Relaxed structures: MgGeAs2

In MgGeAs2, one Mg atom in 10 was replaced by V, Se or W. All runs used one cell of 40 atoms, in which the atoms and the lattice relaxed.

V substituting for Mg in MgGeAs2 (I-42d), 1 in 10, spin-polarized, relaxed in r2SCAN:
{"group": "I-4", "cell": {"a": 13.311, "c": 11.095}, "sites": [["As", "8g", 0.0395, 0.3555, 0.1246], ["As", "8g", 0.0426, 0.8437, 0.8839], ["As", "8g", 0.0548, 0.8599, 0.3749], ["As", "8g", 0.0598, 0.3445, 0.6263], ["As", "8g", 0.2418, 0.7535, 0.1279], ["Ge", "2b", 0, 0, 0.5], ["Ge", "2c", 0, 0.5, 0.25], ["Ge", "8g", 0.0999, 0.1992, 0.7512], ["Ge", "8g", 0.102, 0.699, 0.0021], ["Mg", "2d", 0, 0.5, 0.75], ["Mg", "8g", 0.098, 0.1977, 0.2453], ["Mg", "8g", 0.0999, 0.6999, 0.5003], ["V", "2a", 0, 0, 0]]}

V substituting for Mg in MgGeAs2 (I-42d), 1 in 10, spin-polarized, relaxed in PBEsol:
{"group": "I-4", "cell": {"a": 13.298, "c": 11.065}, "sites": [["As", "8g", 0.0394, 0.3553, 0.1245], ["As", "8g", 0.0409, 0.8457, 0.8876], ["As", "8g", 0.0546, 0.8594, 0.3754], ["As", "8g", 0.0603, 0.3447, 0.6267], ["As", "8g", 0.2428, 0.7531, 0.1296], ["Ge", "2b", 0, 0, 0.5], ["Ge", "2c", 0, 0.5, 0.25], ["Ge", "8g", 0.0998, 0.1988, 0.7512], ["Ge", "8g", 0.1029, 0.6993, 0.0031], ["Mg", "2d", 0, 0.5, 0.75], ["Mg", "8g", 0.0971, 0.1963, 0.2432], ["Mg", "8g", 0.0997, 0.6994, 0.5008], ["V", "2a", 0, 0, 0]]}

V substituting for Mg in MgGeAs2 (I-42d), 1 in 10, spin-polarized, relaxed in r2SCAN+rVV10:
{"group": "I-4", "cell": {"a": 13.282, "c": 11.031}, "sites": [["As", "8g", 0.0395, 0.3554, 0.1246], ["As", "8g", 0.0425, 0.8436, 0.8843], ["As", "8g", 0.0548, 0.8599, 0.3748], ["As", "8g", 0.0597, 0.3445, 0.6263], ["As", "8g", 0.2419, 0.7534, 0.1281], ["Ge", "2b", 0, 0, 0.5], ["Ge", "2c", 0, 0.5, 0.25], ["Ge", "8g", 0.0999, 0.1993, 0.7513], ["Ge", "8g", 0.1021, 0.6989, 0.0021], ["Mg", "2d", 0, 0.5, 0.75], ["Mg", "8g", 0.0979, 0.1975, 0.2449], ["Mg", "8g", 0.1, 0.7, 0.5002], ["V", "2a", 0, 0, 0]]}

Se substituting for Mg in MgGeAs2 (I-42d), 1 in 10, relaxed in r2SCAN:
40
Lattice="-3.0099 -9.1278 -5.4536 -8.9441 2.986 -5.4065 3.0552 9.1082 -5.4464" pbc="T T T"
Ge -5.825 2.951 -13.692
Mg -9.013 -0.015 -13.631
As -7.452 4.209 -12.307
As -7.544 -1.607 -12.204
As -4.388 1.666 -12.186
Mg -5.995 6.133 -11.076
Mg -5.962 0 -10.872
Ge -8.952 -2.987 -10.766
Ge -2.913 3.091 -10.848
As -7.55 -4.63 -9.592
As -1.733 1.206 -9.61
As -4.319 4.637 -9.575
As -4.376 -1.614 -9.545
As -7.506 1.575 -9.466
As -4.209 10.549 -9.493
As -10.239 -1.663 -9.17
Ge -8.868 0.03 -8.176
Ge -3.04 6.218 -8.164
Mg -5.982 -3.122 -8.126
Ge -3.095 -0.159 -8.093
Mg -5.884 3.121 -8.125
Se -0.405 2.414 -7.975
As -1.518 4.855 -6.909
As -7.393 -1.331 -6.81
As -4.441 1.371 -6.792
As 1.613 7.456 -6.79
As -4.412 -4.718 -6.745
As -1.543 -1.447 -6.718
As -7.377 4.752 -6.725
Mg -2.824 3.044 -5.558
Mg -8.803 2.97 -5.476
Ge 0.032 6.096 -5.508
Ge -5.905 -0.015 -5.434
Ge -0.019 -0.048 -5.418
Mg -2.917 -3.175 -5.202
As -1.311 1.53 -4.067
As 1.352 4.556 -4.147
As -4.608 -1.505 -4.045
Mg -2.95 0.011 -2.688
Ge 0.048 3.046 -2.718

Se substituting for Mg in MgGeAs2 (I-42d), 1 in 10, relaxed in PBEsol:
40
Lattice="-3.0197 -9.1783 -5.3625 -8.9724 2.9999 -5.3122 3.0499 9.1475 -5.3285" pbc="T T T"
Mg -9.096 -0.019 -13.375
Ge -5.824 2.931 -13.439
As -7.496 4.186 -12.101
As -7.631 -1.605 -11.925
As -4.4 1.665 -11.921
Mg -6.102 6.231 -11.051
Mg -5.999 -0.003 -10.656
Ge -2.935 3.116 -10.612
Ge -9.002 -3.032 -10.507
As -7.54 -4.69 -9.451
As -1.777 1.158 -9.455
As -4.394 4.726 -9.483
As -4.427 -1.661 -9.38
As -7.535 1.617 -9.299
As -4.233 10.584 -9.281
As -10.261 -1.744 -8.835
Ge -8.876 0.057 -8.026
Mg -5.877 3.168 -8
Ge -3.145 6.268 -8.003
Mg -6.008 -3.178 -7.94
Ge -3.125 -0.215 -7.924
Se -0.333 2.395 -7.933
As -1.47 4.875 -6.965
As -7.366 -1.294 -6.708
As -4.432 1.396 -6.69
As -4.39 -4.745 -6.589
As -7.384 4.775 -6.597
As 1.619 7.487 -6.622
As -1.613 -1.517 -6.512
Mg -2.761 3.089 -5.551
Mg -8.799 2.986 -5.377
Ge -0.006 6.102 -5.43
Ge -0.068 -0.054 -5.317
Ge -5.893 0.017 -5.331
Mg -2.969 -3.267 -4.913
As 1.344 4.573 -4.092
As -1.338 1.557 -3.993
As -4.65 -1.492 -3.927
Ge 0.057 3.057 -2.662
Mg -2.948 0.011 -2.612

Se substituting for Mg in MgGeAs2 (I-42d), 1 in 10, relaxed in r2SCAN+rVV10:
40
Lattice="-3.0062 -9.1279 -5.4048 -8.9292 2.983 -5.3549 3.0469 9.1033 -5.3867" pbc="T T T"
Ge -5.808 2.935 -13.56
Mg -9.015 -0.02 -13.503
As -7.443 4.189 -12.193
As -7.555 -1.603 -12.069
As -4.378 1.66 -12.056
Mg -6.005 6.14 -11.011
Mg -5.958 -0.002 -10.762
Ge -2.91 3.089 -10.729
Ge -8.948 -2.993 -10.64
As -7.53 -4.638 -9.505
As -4.381 -1.629 -9.456
As -1.742 1.179 -9.529
As -4.329 4.649 -9.499
As -7.492 1.584 -9.371
As -4.205 10.541 -9.39
As -10.223 -1.679 -9.031
Ge -8.845 0.035 -8.096
Ge -3.064 6.225 -8.078
Mg -5.973 -3.133 -8.034
Ge -3.098 -0.178 -8.009
Mg -5.868 3.128 -8.044
Se -0.38 2.389 -7.935
As -1.5 4.851 -6.898
As -4.395 -4.721 -6.669
As -7.366 -1.321 -6.747
As -4.424 1.376 -6.731
As -7.363 4.751 -6.653
As 1.611 7.45 -6.714
As -1.556 -1.466 -6.632
Mg -2.8 3.058 -5.528
Ge 0.019 6.086 -5.464
Ge -0.032 -0.052 -5.362
Ge -5.886 -0.006 -5.381
Mg -8.781 2.964 -5.429
Mg -2.923 -3.193 -5.102
As 1.345 4.551 -4.116
As -4.609 -1.498 -3.994
As -1.315 1.536 -4.029
Mg -2.942 0.011 -2.657
Ge 0.05 3.044 -2.689

W substituting for Mg in MgGeAs2 (I-42d), 1 in 10, relaxed in r2SCAN:
{"group": "I-4", "cell": {"a": 13.201, "c": 11.303}, "sites": [["As", "8g", 0.0404, 0.3554, 0.1251], ["As", "8g", 0.0422, 0.8518, 0.8831], ["As", "8g", 0.0546, 0.8576, 0.3793], ["As", "8g", 0.0642, 0.3472, 0.6254], ["As", "8g", 0.2428, 0.7552, 0.1299], ["Ge", "2b", 0, 0, 0.5], ["Ge", "2c", 0, 0.5, 0.25], ["Ge", "8g", 0.1006, 0.1984, 0.7467], ["Ge", "8g", 0.1014, 0.703, 0.0051], ["Mg", "2d", 0, 0.5, 0.75], ["Mg", "8g", 0.0961, 0.1996, 0.2485], ["Mg", "8g", 0.0982, 0.6972, 0.5038], ["W", "2a", 0, 0, 0]]}

W substituting for Mg in MgGeAs2 (I-42d), 1 in 10, relaxed in PBEsol:
{"group": "I-4", "cell": {"a": 13.193, "c": 11.287}, "sites": [["As", "8g", 0.0408, 0.3554, 0.1251], ["As", "8g", 0.0412, 0.8523, 0.8843], ["As", "8g", 0.0545, 0.8571, 0.38], ["As", "8g", 0.0648, 0.3476, 0.6255], ["As", "8g", 0.2433, 0.7551, 0.1309], ["Ge", "2b", 0, 0, 0.5], ["Ge", "2c", 0, 0.5, 0.25], ["Ge", "8g", 0.1005, 0.1982, 0.7461], ["Ge", "8g", 0.1016, 0.7032, 0.006], ["Mg", "2d", 0, 0.5, 0.75], ["Mg", "8g", 0.0955, 0.199, 0.2477], ["Mg", "8g", 0.098, 0.6968, 0.5048], ["W", "2a", 0, 0, 0]]}

W substituting for Mg in MgGeAs2 (I-42d), 1 in 10, relaxed in r2SCAN+rVV10:
{"group": "I-4", "cell": {"a": 13.164, "c": 11.252}, "sites": [["As", "8g", 0.0405, 0.3552, 0.1252], ["As", "8g", 0.0421, 0.8516, 0.8829], ["As", "8g", 0.0546, 0.8575, 0.3793], ["As", "8g", 0.0642, 0.3473, 0.6253], ["As", "8g", 0.2429, 0.7553, 0.1299], ["Ge", "2b", 0, 0, 0.5], ["Ge", "2c", 0, 0.5, 0.25], ["Ge", "8g", 0.1005, 0.1985, 0.7465], ["Ge", "8g", 0.1014, 0.7031, 0.0052], ["Mg", "2d", 0, 0.5, 0.75], ["Mg", "8g", 0.0963, 0.1995, 0.2486], ["Mg", "8g", 0.0982, 0.6971, 0.5038], ["W", "2a", 0, 0, 0]]}
